Tb3Co3Ga (Cmcm)

The starting structure is Materials Project mp-1104279.

Method
VASP relaxed the atoms and the lattice in PBE, with PBE PAW potentials (Co, Ga_d, Tb_3), a 520 eV cutoff, Gaussian smearing of 0.1 eV and 7×7×2 k-points along the computed cell's own vectors. The spins are collinear and spin–orbit coupling is left out, so no moment has an orbital part. An atom's moment is the part within a sphere round it, so the atoms' moments needn't add up to the cell's. In a test, such moments on V to Ni lay typically 0.2 to 0.4 μB from measured ordered moments. In a test, a search of spin orders like the one below ended with antiparallel spins for three in four known antiferromagnets, and with parallel ones for seven in eight ferromagnets.

Computing times, on virtual CPUs of a shared server
Method | k-points | Work | Runs | Total CPU time
PBE (VASP) | 7×7×2 | 1 cell of 14 atoms, relaxed | 7 | 16 h
A total includes any relaxation, mostly from another method's geometry, and further runs for band edges, spin states, other properties or references, whose cells and meshes can differ.

The 4f electrons of Tb are frozen in the core, as in Tb³⁺, so no computed moment includes theirs. By Hund's rules the free ion has 9 μB, from spin and orbit together, and a crystal's field can lower that. The PBE formation energy is against the pure elements, each relaxed by the same method, and has no fitted corrections. In a test on known compounds, such values lay typically 0.05 eV per atom from measured enthalpies, and over 0.18 in one case of ten. It doesn't show whether the crystal is stable against other compounds.

Results
Property | Method and value
Net spin moment of the 14-atom cell, without the 4f electrons of Tb | PBE gives 1.87 μB
Formation energy | PBE gives −0.336 eV/atom
Volume | PBE gives 18.94 Å³ per atom

In PBE the state given has parallel spins, and no gap or one of under 0.1 eV. Its spins started with sizes of 2.5 μB on Co. The crystal was first relaxed from a start with parallel spins, and two other patterns of signs were then tried at that geometry. The first state is the one given. The nearest other had no atom with a moment of 0.1 μB or more, with a net moment of 0.00 μB for this cell, and lay 5 meV per atom of Co above it. So small a difference leaves the true order open. The relaxation kept the symmetry of the atoms and their starting spins. Any distortions of under 0.02 Å were then averaged out.

Structure
The crystal is orthorhombic, Cmcm (No. 63), with a = 4.125 Å, b = 9.946 Å, c = 12.926 Å. These and the sites are of the conventional cell, and the computed one has 14 atoms.

Element | Site | Position | Spin moment in PBE, without the 4f electrons of Tb (μB)
Co | 8f | 0, 0.0836, 0.0956 | 0.31
Co | 4c | 0, 0.1994, 1/4 | 0.51
Ga | 4b | 0, 1/2, 0 | −0.01
Tb | 8f | 0, 0.2066, 0.6027 | −0.05
Tb | 4c | 0, 0.5031, 1/4 | −0.05

Experiment
The measured lattice constant a is 4.109 Å (quoted by Morozkin et al., 2017), while PBE gives 4.125 Å. The measured lattice constant b is 10.07 Å (quoted by Morozkin et al., 2017), while PBE gives 9.946 Å. The measured lattice constant c is 13.07 Å (quoted by Morozkin et al., 2017), while PBE gives 12.926 Å.